Relaxed structures from a DFT study of interstitial B in GeO2 (P3121)

They can include metastable forms and reference structures, such as a clean host or a free molecule. Learned potentials proposed many of the starting structures, and made any amorphous part.

A periodic cell (1 B, 24 Ge and 48 O atoms, charge +3), relaxed in DD-RSH-CAM:
73
Lattice="-4.9875 -8.6387 0 -9.9751 0 0 0 0 -11.3487" pbc="T T T"
Ge -8.706 -6.261 -11.324
Ge -6.404 -1.863 -11.23
Ge -1.153 -1.772 -11.247
O -4.187 -4.46 -10.968
O -9.225 -4.704 -10.837
O -6.878 -0.295 -10.793
O -1.765 -0.322 -10.644
O -11.284 -3.035 -10.126
O -8.791 -7.276 -9.935
O -13.64 -7.062 -9.901
O -6.361 -2.937 -9.87
Ge -10.164 -4.211 -9.488
Ge -12.695 -8.412 -9.368
Ge -5.235 -4.115 -9.399
Ge -7.733 -8.455 -9.312
O -5.993 -5.568 -8.986
O -11.209 -5.424 -8.898
O -8.64 -1.112 -8.84
O -3.699 -1.109 -8.676
O -9.112 -3.715 -8.221
O -11.627 -8.037 -8.098
O -4.237 -3.704 -8.072
O -6.67 -8.041 -8.047
Ge -5.951 -6.57 -7.559
Ge -11.009 -6.519 -7.592
Ge -8.429 -2.278 -7.595
Ge -3.448 -2.304 -7.499
O -9.35 -6.689 -7.208
O -1.857 -2.714 -7.079
O -4.344 -6.832 -7.049
O -6.807 -2.523 -6.994
O -11.835 -6.017 -6.169
O -6.867 -5.953 -6.236
O -9.295 -1.793 -6.188
O -4.282 -1.733 -5.908
Ge -8.494 -6.267 -5.784
Ge -13.435 -6.349 -5.653
Ge -10.902 -2.11 -5.739
Ge -6.071 -2.141 -5.5
O -1.761 -0.654 -5.341
O -4.128 -4.911 -4.987
O -9.036 -4.844 -5.018
O -6.441 -0.614 -4.855
Ge -3.351 -0.584 -4.756
O -8.797 -7.601 -4.705
O -13.588 -7.527 -4.42
O -11.102 -3.13 -4.384
O -6.127 -3.291 -4.241
Ge -10.161 -4.44 -3.796
Ge -5.209 -4.647 -3.698
Ge -7.645 -0.105 -3.716
O -11.174 -5.732 -3.321
O -8.653 -1.424 -3.292
O -6.196 -5.981 -3.221
O -3.432 -1.307 -3.179
O -11.844 -8.206 -2.29
O -4.246 -4.168 -2.31
O -9.375 -3.927 -2.349
B -2.545 -1.044 -2.216
O -6.762 -8.615 -2.076
Ge -11.173 -6.682 -1.895
Ge -8.716 -2.421 -1.901
Ge -6.227 -6.962 -1.799
O -9.612 -6.944 -1.26
O -2.4 -2.154 -1.251
O -4.615 -7.011 -1.202
O -7.174 -2.639 -1.188
Ge -3.931 -3.198 -0.988
O -12.116 -5.838 -0.698
O -9.646 -1.624 -0.678
O -7.1 -6.173 -0.57
O -4.748 -1.849 -0.399
Ge -3.656 -6.23 -0.035

A periodic cell (1 B, 24 Ge and 48 O atoms, charge +2, net moment 1 μB), relaxed in DD-RSH-CAM:
73
Lattice="-4.9875 -8.6387 0 -9.9751 0 0 0 0 -11.3487" pbc="T T T"
Ge -3.738 -6.317 -11.29
Ge -8.545 -5.993 -11.327
Ge -6.232 -2.034 -11.341
Ge -1.23 -1.958 -11.333
O -4.217 -4.745 -10.816
O -6.856 -0.444 -10.836
O -1.763 -0.411 -10.841
O -9.16 -4.57 -10.642
O -8.736 -7.274 -10.208
O -11.309 -3.011 -9.974
O -13.846 -7.366 -9.917
O -6.211 -2.999 -9.943
Ge -7.724 -8.518 -9.536
Ge -12.788 -8.599 -9.401
Ge -10.243 -4.189 -9.354
Ge -5.133 -4.242 -9.448
O -3.821 -1.075 -8.959
O -6.091 -5.548 -8.898
O -8.682 -1.308 -8.872
O -11.195 -5.517 -8.78
O -6.703 -8.093 -8.215
O -4.138 -3.734 -8.157
O -11.797 -8.098 -8.073
O -9.295 -3.797 -7.992
Ge -3.615 -2.18 -7.656
Ge -10.993 -6.688 -7.565
Ge -5.965 -6.672 -7.622
Ge -8.572 -2.332 -7.488
O -1.957 -2.278 -7.239
O -9.404 -7.081 -7.109
O -4.351 -6.908 -7.012
O -6.95 -2.568 -7.015
O -6.853 -6.134 -6.246
O -9.457 -1.708 -6.154
O -4.455 -1.695 -6.235
O -11.806 -6.039 -5.98
Ge -8.463 -6.44 -5.796
Ge -1.135 -1.939 -5.776
Ge -6.044 -1.996 -5.67
Ge -13.584 -6.417 -5.555
O -9.276 -4.962 -5.435
O -6.702 -0.536 -5.053
O -4.06 -4.876 -5.005
O -1.632 -0.524 -4.97
Ge -10.854 -4.898 -4.813
O -11.433 -3.316 -4.769
O -8.653 -7.415 -4.408
O -6.141 -3.13 -4.389
O -13.616 -7.5 -4.25
Ge -5.171 -4.383 -3.769
Ge -7.698 -0.209 -3.696
Ge -2.732 -0.056 -3.744
O -6.156 -5.708 -3.313
O -10.876 -5.607 -3.247
O -8.741 -1.496 -3.228
O -3.763 -1.322 -3.239
O -4.304 -3.896 -2.376
O -11.719 -8.44 -2.341
O -6.919 -8.147 -2.324
B -9.951 -5.237 -2.33
O -9.322 -4.07 -2.337
Ge -6.15 -6.679 -1.898
Ge -8.729 -2.522 -1.852
Ge -3.723 -2.367 -1.874
O -9.646 -6.233 -1.395
O -4.586 -6.969 -1.278
O -7.132 -2.732 -1.265
O -2.134 -2.592 -1.294
Ge -11.09 -7.649 -0.959
O -6.986 -5.859 -0.623
O -9.597 -1.826 -0.558
O -4.676 -1.672 -0.611
O -12.059 -6.333 -0.4

A periodic cell (1 B, 24 Ge and 48 O atoms, charge +1), relaxed in DD-RSH-CAM:
73
Lattice="-4.9875 -8.6387 0 -9.9751 0 0 0 0 -11.3487" pbc="T T T"
Ge -13.599 -6.326 -11.332
Ge -8.62 -6.233 -11.32
Ge -1.271 -1.805 -11.333
O -4.162 -4.763 -10.859
O -9.305 -4.733 -10.854
O -6.909 -0.449 -10.788
O -1.693 -0.296 -10.694
O -11.371 -3.067 -10.184
O -6.148 -2.998 -10.093
O -13.724 -7.309 -9.944
O -8.697 -7.254 -9.94
Ge -10.308 -4.273 -9.535
Ge -5.167 -4.285 -9.537
Ge -12.756 -8.609 -9.381
Ge -7.706 -8.521 -9.362
O -11.251 -5.582 -8.955
O -6.145 -5.573 -8.96
O -3.671 -1.224 -8.902
O -8.825 -1.188 -8.812
O -9.376 -3.774 -8.187
O -4.238 -3.817 -8.174
O -11.69 -8.161 -8.117
O -6.716 -8.112 -8.031
Ge -11.083 -6.639 -7.603
Ge -6.032 -6.604 -7.59
Ge -3.668 -2.321 -7.577
Ge -8.747 -2.327 -7.527
O -9.453 -6.871 -7.107
O -4.437 -6.874 -7.031
O -7.128 -2.584 -7.028
O -2.098 -2.622 -6.957
O -4.601 -1.711 -6.276
O -11.928 -6.038 -6.229
O -6.927 -6.014 -6.244
O -9.617 -1.801 -6.135
Ge -8.545 -6.295 -5.771
Ge -13.538 -6.265 -5.683
Ge -6.202 -1.957 -5.725
Ge -1.235 -2.087 -5.581
O -9.156 -4.777 -5.243
O -4.19 -4.756 -5.151
O -6.8 -0.452 -5.166
O -1.912 -0.67 -4.923
O -8.68 -7.319 -4.396
O -6.221 -3.012 -4.37
O -13.65 -7.298 -4.31
O -11.245 -3.255 -4.28
Ge -10.085 -4.484 -3.85
Ge -5.19 -4.263 -3.838
Ge -7.739 -0.015 -3.802
Ge -7.782 -8.57 -3.666
O -11.011 -5.841 -3.326
O -8.769 -1.29 -3.291
O -6.182 -5.503 -3.208
O -3.916 -0.928 -2.798
O -4.163 -3.699 -2.568
O -9.183 -3.919 -2.506
O -11.751 -8.295 -2.423
O -6.724 -8.078 -2.416
Ge -2.489 -3.827 -2.119
Ge -8.681 -2.372 -1.963
Ge -11.05 -6.827 -1.898
Ge -6.128 -6.574 -1.868
B -3.766 -1.43 -1.569
O -9.471 -6.99 -1.268
O -4.53 -6.874 -1.329
O -7.103 -2.554 -1.337
O -2.511 -2.048 -1.277
O -9.729 -1.782 -0.732
O -12.007 -6.12 -0.633
O -4.643 -1.451 -0.582
O -7.027 -5.959 -0.539
Ge -6.212 -1.885 -0.04

A periodic cell (1 B, 24 Ge and 48 O atoms, net moment 1 μB), relaxed in DD-RSH-CAM:
73
Lattice="-4.9875 -8.6387 0 -9.9751 0 0 0 0 -11.3487" pbc="T T T"
Ge -1.155 -1.96 -11.323
Ge -8.352 -5.911 -11.245
O -6.968 -0.733 -11.002
O -4.03 -4.878 -10.775
O -1.719 -0.437 -10.798
O -8.923 -4.475 -10.528
O -8.585 -7.205 -10.141
O -6.194 -3.219 -10.054
O -13.764 -7.518 -10.022
O -11.244 -3.065 -10.014
Ge -7.767 -0.179 -9.559
Ge -7.66 -8.507 -9.488
Ge -5.049 -4.37 -9.493
Ge -10.202 -4.276 -9.388
O -11.068 -5.714 -9.089
O -6.027 -5.625 -8.871
O -8.762 -1.391 -8.88
O -3.765 -1.075 -8.948
O -11.484 -8.419 -8.484
O -4.156 -3.721 -8.183
O -6.636 -8.145 -8.149
O -9.458 -3.841 -7.908
Ge -11.068 -6.876 -7.771
Ge -3.694 -2.17 -7.627
Ge -5.973 -6.687 -7.536
Ge -8.701 -2.374 -7.47
O -9.418 -7.095 -7.196
O -2.077 -2.317 -7.087
O -7.087 -2.63 -6.965
O -4.36 -6.866 -6.937
O -6.969 -6.117 -6.252
O -4.617 -1.658 -6.264
O -9.554 -1.684 -6.154
Ge -8.607 -6.415 -5.842
Ge -6.209 -1.905 -5.677
Ge -1.202 -1.927 -5.667
O -11.995 -5.825 -5.552
Ge -3.697 -6.255 -5.465
O -9.377 -4.95 -5.365
O -6.935 -0.43 -5.183
O -4.481 -4.774 -5.133
O -1.668 -0.456 -4.942
Ge -10.912 -4.847 -4.597
O -11.423 -3.218 -4.552
O -8.721 -7.396 -4.431
O -6.261 -2.904 -4.274
O -13.867 -7.406 -4.214
Ge -5.336 -4.238 -3.751
Ge -7.868 -0.091 -3.757
Ge -7.725 -8.579 -3.706
O -8.878 -1.415 -3.293
O -6.304 -5.513 -3.151
O -3.734 -1.227 -3.169
O -10.787 -5.6 -3.053
O -4.199 -3.864 -2.52
O -11.883 -8.475 -2.415
O -9.438 -3.855 -2.432
O -6.884 -8.027 -2.313
B -9.808 -5.113 -2.246
Ge -8.71 -2.404 -1.911
Ge -3.632 -2.374 -1.898
Ge -6.072 -6.593 -1.833
O -4.466 -6.921 -1.375
O -9.238 -5.985 -1.39
O -7.115 -2.839 -1.416
O -2.04 -2.557 -1.32
Ge -10.853 -7.838 -1.107
O -4.608 -1.924 -0.562
O -11.886 -6.494 -0.473
O -9.525 -1.764 -0.544
O -6.723 -5.884 -0.398
Ge -6.219 -2.229 -0.087
Ge -13.509 -6.429 -0.006

A periodic cell (1 B, 24 Ge and 48 O atoms, charge -1), relaxed in DD-RSH-CAM:
73
Lattice="-4.9875 -8.6387 0 -9.9751 0 0 0 0 -11.3487" pbc="T T T"
Ge -8.682 -6.28 -11.322
Ge -13.662 -6.454 -11.165
O -6.82 -0.519 -10.853
O -4.23 -4.863 -10.81
O -9.3 -4.759 -10.81
O -1.847 -0.455 -10.839
O -11.331 -3.048 -10.116
O -6.131 -3.027 -9.993
O -8.724 -7.291 -9.927
O -13.808 -7.439 -9.751
Ge -7.729 -8.601 -9.46
Ge -10.288 -4.261 -9.493
Ge -5.148 -4.32 -9.463
Ge -7.67 -0.043 -9.442
O -6.13 -5.595 -8.889
O -11.262 -5.54 -8.906
O -8.572 -1.394 -8.932
O -3.756 -1.234 -8.922
O -11.571 -8.213 -8.2
O -4.124 -3.854 -8.165
O -6.724 -8.155 -8.133
O -9.34 -3.805 -8.127
Ge -11.107 -6.668 -7.624
Ge -3.626 -2.317 -7.595
Ge -6.111 -6.66 -7.542
Ge -8.608 -2.37 -7.533
O -2.001 -2.408 -7.053
O -9.506 -6.791 -7.028
O -4.578 -6.961 -6.858
O -7.063 -2.714 -6.884
O -9.505 -1.488 -6.354
O -12.043 -6.127 -6.316
O -7.029 -5.924 -6.296
O -4.54 -1.776 -6.266
Ge -1.146 -1.595 -5.803
Ge -8.632 -6.062 -5.744
Ge -13.583 -6.3 -5.597
Ge -6.08 -2.117 -5.583
O -9.195 -4.483 -5.328
O -1.868 -0.13 -5.28
O -4.177 -4.787 -5.054
O -6.684 -0.574 -5.101
O -11.057 -2.529 -4.37
O -13.521 -7.402 -4.266
O -8.717 -7.02 -4.319
O -6.003 -3.123 -4.229
O -11.502 -5.084 -3.959
Ge -10.21 -3.973 -4.043
Ge -7.755 -8.372 -3.841
Ge -7.609 -0.115 -3.736
Ge -4.743 -4.218 -3.482
O -8.671 -1.376 -3.261
O -3.766 -1 -3.311
B -12.142 -5.472 -2.85
O -5.962 -5.308 -2.884
O -6.688 -7.987 -2.566
O -3.382 -5.159 -2.502
O -9.388 -3.875 -2.539
O -11.647 -8.431 -2.336
Ge -3.823 -2.315 -2.16
Ge -8.716 -2.418 -1.895
Ge -6.071 -6.593 -1.781
Ge -11.245 -6.85 -1.673
O -2.214 -2.514 -1.479
O -9.561 -6.972 -1.263
O -7.179 -2.753 -1.235
O -4.624 -7.164 -1.057
O -4.646 -1.762 -0.714
O -9.678 -1.771 -0.634
O -7.07 -6.054 -0.483
O -11.989 -6.55 -0.12
Ge -1.328 -1.968 -0.121
Ge -6.189 -2.017 -0.042

A periodic cell (24 Ge and 48 O atoms), relaxed in HSE06:
72
Lattice="-4.9875 -8.6387 0 -9.9751 0 0 0 0 -11.3487" pbc="T T T"
Ge -13.589 -6.276 -11.342
Ge -8.61 -6.295 -11.346
Ge -6.144 -1.974 -11.346
Ge -1.145 -1.968 -11.345
O -9.234 -4.758 -10.835
O -4.218 -4.732 -10.825
O -6.77 -0.444 -10.82
O -1.73 -0.426 -10.807
O -8.742 -7.351 -9.967
O -13.734 -7.333 -9.965
O -11.263 -3.051 -9.989
O -6.274 -3.051 -9.982
Ge -10.226 -4.341 -9.465
Ge -5.231 -4.337 -9.461
Ge -7.742 -0.009 -9.442
Ge -2.733 -0.014 -9.444
O -6.228 -5.665 -8.956
O -11.242 -5.645 -8.936
O -8.782 -1.291 -8.906
O -3.756 -1.323 -8.937
O -11.713 -8.243 -8.085
O -6.741 -8.241 -8.063
O -9.232 -3.919 -8.098
O -4.261 -3.918 -8.077
Ge -11.101 -6.705 -7.562
Ge -6.107 -6.704 -7.564
Ge -8.63 -2.384 -7.557
Ge -3.632 -2.384 -7.562
O -6.984 -2.611 -7.054
O -9.46 -6.934 -7.045
O -4.472 -6.948 -7.031
O -1.995 -2.623 -7.04
O -11.953 -6.058 -6.188
O -6.966 -6.028 -6.206
O -9.475 -1.764 -6.167
O -4.49 -1.727 -6.196
Ge -13.592 -6.29 -5.663
Ge -8.603 -6.27 -5.682
Ge -6.13 -1.965 -5.681
Ge -1.147 -1.978 -5.66
O -9.234 -4.738 -5.162
O -6.75 -0.432 -5.153
O -4.23 -4.75 -5.15
O -1.748 -0.437 -5.142
O -13.73 -7.345 -4.284
O -8.729 -7.324 -4.301
O -11.276 -3.058 -4.301
O -6.261 -3.037 -4.314
Ge -7.727 -8.636 -3.77
Ge -10.231 -4.345 -3.786
Ge -5.229 -4.329 -3.787
Ge -7.731 -0.022 -3.773
O -11.23 -5.67 -3.27
O -6.245 -5.635 -3.263
O -8.764 -1.322 -3.259
O -3.788 -1.273 -3.242
O -11.726 -8.262 -2.397
O -6.721 -8.233 -2.407
O -9.25 -3.925 -2.412
O -4.243 -3.897 -2.419
Ge -11.099 -6.72 -1.889
Ge -6.11 -6.694 -1.887
Ge -8.628 -2.391 -1.889
Ge -3.648 -2.358 -1.887
O -9.458 -6.962 -1.366
O -4.47 -6.923 -1.365
O -6.987 -2.631 -1.374
O -2.004 -2.587 -1.374
O -11.948 -6.056 -0.521
O -6.969 -6.05 -0.516
O -9.472 -1.751 -0.507
O -4.505 -1.725 -0.513

A periodic cell (24 Ge and 48 O atoms), relaxed in DD-RSH-CAM:
72
Lattice="-4.9875 -8.6387 0 -9.9751 0 0 0 0 -11.3487" pbc="T T T"
O -9.243 -4.805 -10.809
O -4.236 -4.784 -10.811
O -6.777 -0.494 -10.794
O -1.727 -0.468 -10.78
O -8.689 -7.367 -9.996
O -13.683 -7.347 -9.991
O -11.225 -3.071 -10.03
O -6.236 -3.072 -10.014
Ge -10.214 -4.336 -9.471
Ge -5.215 -4.335 -9.47
Ge -7.72 -0.005 -9.444
Ge -2.705 -0.009 -9.447
O -11.205 -5.616 -8.909
O -6.188 -5.636 -8.924
O -8.74 -1.258 -8.871
O -3.706 -1.291 -8.908
O -11.704 -8.194 -8.122
O -6.727 -8.192 -8.1
O -9.238 -3.862 -8.139
O -4.252 -3.867 -8.127
Ge -11.103 -6.687 -7.569
Ge -6.106 -6.686 -7.567
Ge -8.644 -2.364 -7.558
Ge -3.639 -2.368 -7.571
O -9.491 -6.902 -7.03
O -4.503 -6.917 -7.007
O -7.033 -2.596 -7.022
O -2.039 -2.605 -7.008
O -11.984 -6.086 -6.221
O -6.998 -6.06 -6.237
O -9.523 -1.784 -6.201
O -4.535 -1.753 -6.239
Ge -13.59 -6.308 -5.666
Ge -8.607 -6.288 -5.691
Ge -6.139 -1.989 -5.685
Ge -1.159 -2.002 -5.659
O -9.222 -4.788 -5.136
O -4.218 -4.801 -5.119
O -6.745 -0.488 -5.123
O -1.755 -0.497 -5.104
O -6.214 -3.072 -4.353
O -13.684 -7.375 -4.323
O -8.692 -7.355 -4.346
O -11.233 -3.095 -4.337
Ge -10.205 -4.354 -3.793
Ge -5.204 -4.336 -3.791
Ge -7.71 -0.028 -3.777
Ge -2.731 -0.003 -3.773
O -11.175 -5.659 -3.252
O -6.196 -5.618 -3.238
O -8.719 -1.306 -3.237
O -3.759 -1.25 -3.213
O -4.241 -3.851 -2.454
O -11.729 -8.217 -2.429
O -6.738 -8.184 -2.439
O -9.247 -3.884 -2.447
Ge -11.113 -6.709 -1.895
Ge -6.128 -6.681 -1.889
Ge -8.642 -2.379 -1.895
Ge -3.664 -2.342 -1.889
O -9.515 -6.95 -1.325
O -4.528 -6.92 -1.325
O -7.035 -2.61 -1.345
O -2.053 -2.557 -1.346
O -12.005 -6.072 -0.571
O -7.025 -6.062 -0.561
O -9.523 -1.773 -0.552
O -4.554 -1.753 -0.545
Ge -13.605 -6.295 0
Ge -8.626 -6.309 0
Ge -6.16 -1.992 0
Ge -1.159 -1.979 -0.004

A periodic cell (1 B, 24 Ge and 48 O atoms, charge +1), relaxed in r2SCAN:
73
Lattice="-4.9875 -8.6387 0 -9.9751 0 0 0 0 -11.3487" pbc="T T T"
Ge -13.539 -6.297 -11.316
Ge -8.573 -6.205 -11.332
Ge -1.236 -1.775 -11.325
O -9.286 -4.65 -10.921
O -4.118 -4.669 -10.902
O -6.928 -0.364 -10.858
O -1.708 -0.208 -10.735
O -11.441 -3.042 -10.125
O -6.23 -2.964 -10.03
O -13.837 -7.287 -9.9
O -8.797 -7.216 -9.901
Ge -10.334 -4.299 -9.541
Ge -5.195 -4.296 -9.54
Ge -12.815 -8.628 -9.387
Ge -7.767 -8.529 -9.351
O -11.337 -5.646 -9.015
O -6.224 -5.637 -9.036
O -3.772 -1.284 -8.956
O -8.934 -1.263 -8.893
O -11.708 -8.266 -8.065
O -9.36 -3.918 -8.123
O -4.258 -3.923 -8.094
O -6.743 -8.205 -7.96
Ge -11.083 -6.684 -7.6
Ge -6.014 -6.643 -7.6
Ge -3.657 -2.363 -7.56
Ge -8.734 -2.385 -7.54
O -9.397 -6.944 -7.147
O -4.362 -6.939 -7.08
O -7.04 -2.61 -7.123
O -2.01 -2.672 -7.02
O -11.867 -5.985 -6.175
O -6.852 -5.956 -6.202
O -4.516 -1.671 -6.181
O -9.524 -1.778 -6.077
Ge -8.526 -6.26 -5.777
Ge -13.54 -6.224 -5.676
Ge -6.203 -1.903 -5.74
Ge -1.213 -2.052 -5.58
O -9.167 -4.682 -5.299
O -4.216 -4.651 -5.21
O -6.829 -0.337 -5.237
O -1.9 -0.542 -5.035
O -8.74 -7.234 -4.32
O -6.352 -2.953 -4.33
O -13.748 -7.237 -4.239
O -11.32 -3.207 -4.203
Ge -10.12 -4.494 -3.849
Ge -5.265 -4.241 -3.845
Ge -7.791 -0.004 -3.799
Ge -7.782 -8.547 -3.669
O -11.108 -5.883 -3.368
O -6.302 -5.535 -3.271
O -8.86 -1.328 -3.336
O -3.977 -0.937 -2.833
O -4.236 -3.694 -2.516
O -11.746 -8.394 -2.375
O -6.648 -8.167 -2.376
O -9.211 -4.005 -2.421
Ge -2.505 -3.892 -2.11
Ge -8.654 -2.398 -1.95
Ge -11.01 -6.879 -1.892
Ge -6.069 -6.588 -1.879
B -3.755 -1.421 -1.576
O -9.338 -7.016 -1.368
O -4.387 -6.843 -1.427
O -7.003 -2.624 -1.41
O -2.437 -2.052 -1.342
O -9.599 -1.71 -0.625
O -11.858 -6.144 -0.509
O -6.906 -5.927 -0.471
O -4.566 -1.413 -0.522
Ge -6.201 -1.862 -0.047

A periodic cell (1 B, 24 Ge and 48 O atoms, charge +2, net moment 1 μB), relaxed in HSE06:
73
Lattice="-4.9875 -8.6387 0 -9.9751 0 0 0 0 -11.3487" pbc="T T T"
Ge -6.206 -1.98 -11.309
Ge -1.023 -1.672 -11.301
O -4.351 -4.753 -10.851
O -9.233 -4.687 -10.863
O -6.704 -0.386 -10.845
O -1.662 -0.208 -10.673
O -11.274 -2.954 -10.165
O -8.854 -7.315 -9.972
O -13.736 -7.318 -9.92
O -6.377 -3.024 -9.905
Ge -10.232 -4.224 -9.522
Ge -12.641 -8.587 -9.448
Ge -7.766 -8.51 -9.368
Ge -5.318 -4.284 -9.392
O -11.331 -5.457 -8.984
O -6.238 -5.646 -8.897
O -8.648 -1.277 -8.944
O -3.763 -1.222 -8.83
O -9.213 -3.84 -8.154
O -11.645 -8.131 -8.107
O -6.801 -8.169 -7.975
O -4.295 -3.829 -8.043
Ge -11.098 -6.548 -7.643
Ge -8.47 -2.373 -7.618
Ge -3.51 -2.368 -7.57
Ge -6.075 -6.672 -7.489
O -9.413 -6.675 -7.246
O -1.892 -2.745 -7.126
O -4.423 -6.913 -7.044
O -6.824 -2.619 -7.04
O -11.905 -6.003 -6.197
O -9.32 -1.772 -6.214
O -6.937 -6.013 -6.129
O -4.331 -1.682 -5.977
Ge -8.618 -6.237 -5.766
Ge -10.957 -2.079 -5.775
Ge -13.532 -6.289 -5.664
Ge -6.128 -2.066 -5.556
O -1.775 -0.565 -5.411
O -4.226 -4.786 -5.104
O -6.61 -0.492 -5.059
O -9.121 -4.765 -5.021
Ge -3.376 -0.538 -4.784
O -8.97 -7.583 -4.681
O -11.202 -3.06 -4.37
O -13.697 -7.401 -4.336
O -6.172 -3.117 -4.197
Ge -10.238 -4.368 -3.75
Ge -7.714 -0.05 -3.764
Ge -5.218 -4.5 -3.702
O -6.294 -5.798 -3.264
O -11.278 -5.673 -3.286
O -8.713 -1.399 -3.326
O -3.426 -1.31 -3.223
O -6.814 -8.394 -2.4
O -11.779 -8.266 -2.355
O -4.198 -4.178 -2.335
O -9.419 -3.874 -2.293
B -2.456 -0.942 -2.335
Ge -6.218 -6.843 -1.876
Ge -11.179 -6.709 -1.887
Ge -8.627 -2.385 -1.894
O -9.548 -6.923 -1.357
O -2.09 -1.942 -1.417
O -4.587 -7.086 -1.321
O -7.023 -2.683 -1.323
Ge -3.583 -3.351 -0.938
O -12.102 -5.987 -0.581
O -9.401 -1.547 -0.556
O -7.043 -6.119 -0.536
O -4.528 -1.966 -0.407
Ge -3.72 -6.371 -0.006
Ge -8.687 -6.258 -0.003

A periodic cell (1 B, 24 Ge and 48 O atoms, charge +1), relaxed in r2SCAN:
73
Lattice="-4.9875 -8.6387 0 -9.9751 0 0 0 0 -11.3487" pbc="T T T"
Ge -13.561 -6.301 -11.307
Ge -8.589 -6.204 -11.335
Ge -1.25 -1.761 -11.324
O -4.152 -4.671 -10.914
O -9.31 -4.648 -10.936
O -6.94 -0.343 -10.871
O -1.714 -0.19 -10.738
O -11.444 -3.024 -10.116
O -6.231 -2.929 -10.016
O -13.825 -7.268 -9.869
O -8.797 -7.202 -9.893
Ge -10.335 -4.288 -9.543
Ge -5.206 -4.276 -9.542
Ge -12.803 -8.622 -9.378
Ge -7.765 -8.516 -9.347
O -11.332 -5.644 -9.017
O -6.226 -5.625 -9.032
O -3.768 -1.273 -8.952
O -8.904 -1.281 -8.909
O -11.697 -8.26 -8.058
O -9.356 -3.924 -8.121
O -4.264 -3.912 -8.097
O -6.728 -8.198 -7.964
Ge -11.07 -6.673 -7.6
Ge -5.992 -6.638 -7.607
Ge -3.651 -2.357 -7.559
Ge -8.718 -2.392 -7.543
O -9.382 -6.941 -7.153
O -4.337 -6.927 -7.089
O -7.024 -2.611 -7.12
O -1.995 -2.656 -7.037
O -11.85 -5.983 -6.168
O -6.827 -5.976 -6.193
O -4.499 -1.686 -6.162
O -9.512 -1.776 -6.087
Ge -8.504 -6.272 -5.78
Ge -13.525 -6.222 -5.672
Ge -6.191 -1.912 -5.73
Ge -1.202 -2.048 -5.588
O -9.153 -4.692 -5.307
O -4.193 -4.65 -5.195
O -6.821 -0.347 -5.227
O -1.885 -0.532 -5.042
O -8.732 -7.236 -4.318
O -6.347 -2.962 -4.321
O -13.742 -7.24 -4.24
O -11.307 -3.206 -4.215
Ge -10.116 -4.506 -3.866
Ge -5.257 -4.249 -3.836
Ge -7.794 -0.012 -3.797
Ge -7.782 -8.559 -3.669
O -11.11 -5.888 -3.373
O -6.29 -5.566 -3.294
O -8.866 -1.34 -3.343
O -3.967 -0.974 -2.848
O -4.259 -3.711 -2.482
O -11.777 -8.388 -2.357
O -6.678 -8.173 -2.357
O -9.225 -4.019 -2.422
Ge -2.506 -3.885 -2.11
Ge -8.669 -2.411 -1.956
Ge -11.03 -6.875 -1.886
Ge -6.083 -6.593 -1.879
B -3.758 -1.441 -1.592
O -9.363 -7.029 -1.357
O -4.414 -6.883 -1.401
O -7.015 -2.622 -1.411
O -2.453 -2.043 -1.342
O -9.606 -1.725 -0.618
O -11.891 -6.109 -0.528
O -6.928 -5.907 -0.486
O -4.574 -1.431 -0.542
Ge -6.214 -1.847 -0.055

A periodic cell (1 B, 24 Ge and 48 O atoms, charge +2, net moment 1 μB), relaxed in DD-RSH-CAM:
73
Lattice="-4.9875 -8.6387 0 -9.9751 0 0 0 0 -11.3487" pbc="T T T"
Ge -3.738 -6.353 -11.341
Ge -8.711 -6.278 -11.333
Ge -6.232 -1.998 -11.29
Ge -1.063 -1.674 -11.328
O -4.362 -4.763 -10.835
O -9.245 -4.73 -10.841
O -6.711 -0.426 -10.817
O -1.678 -0.251 -10.642
O -11.23 -2.955 -10.209
O -8.815 -7.331 -9.973
O -13.692 -7.318 -9.943
O -6.364 -3.047 -9.917
Ge -10.218 -4.198 -9.536
Ge -12.614 -8.561 -9.448
Ge -7.749 -8.509 -9.354
Ge -5.306 -4.28 -9.4
O -11.303 -5.395 -8.959
O -6.187 -5.629 -8.872
O -8.586 -1.227 -8.898
O -3.714 -1.198 -8.78
O -11.619 -8.054 -8.157
O -9.198 -3.772 -8.215
O -4.316 -3.778 -8.073
O -6.8 -8.118 -7.992
Ge -11.096 -6.499 -7.656
Ge -8.459 -2.351 -7.622
Ge -3.512 -2.368 -7.565
Ge -6.077 -6.653 -7.488
O -9.438 -6.598 -7.239
O -1.923 -2.761 -7.109
O -4.456 -6.89 -7.015
O -6.845 -2.587 -7.013
O -11.936 -6.015 -6.235
O -6.961 -6.029 -6.153
O -9.348 -1.813 -6.247
O -4.325 -1.719 -5.981
Ge -8.616 -6.259 -5.776
Ge -10.958 -2.119 -5.796
Ge -13.525 -6.316 -5.67
Ge -6.103 -2.097 -5.556
O -1.796 -0.642 -5.434
O -4.208 -4.857 -5.053
O -9.113 -4.844 -4.971
O -6.554 -0.556 -5.005
O -8.94 -7.635 -4.769
Ge -3.374 -0.578 -4.812
O -13.622 -7.45 -4.388
O -11.145 -3.096 -4.408
O -6.135 -3.179 -4.25
Ge -7.665 -0.064 -3.769
Ge -5.205 -4.528 -3.697
Ge -10.213 -4.376 -3.745
O -8.649 -1.39 -3.314
O -6.247 -5.814 -3.228
O -11.244 -5.642 -3.239
O -3.395 -1.288 -3.247
O -11.785 -8.216 -2.376
O -6.829 -8.388 -2.336
O -4.238 -4.121 -2.341
O -9.411 -3.829 -2.325
B -2.47 -0.918 -2.33
Ge -6.236 -6.84 -1.852
Ge -11.204 -6.687 -1.874
Ge -8.644 -2.361 -1.899
O -2.164 -1.913 -1.395
O -4.638 -7.05 -1.265
O -9.615 -6.912 -1.293
O -7.08 -2.651 -1.278
Ge -3.609 -3.329 -0.959
O -7.104 -6.144 -0.558
O -12.158 -5.992 -0.61
O -9.48 -1.541 -0.623
O -4.578 -2.013 -0.4
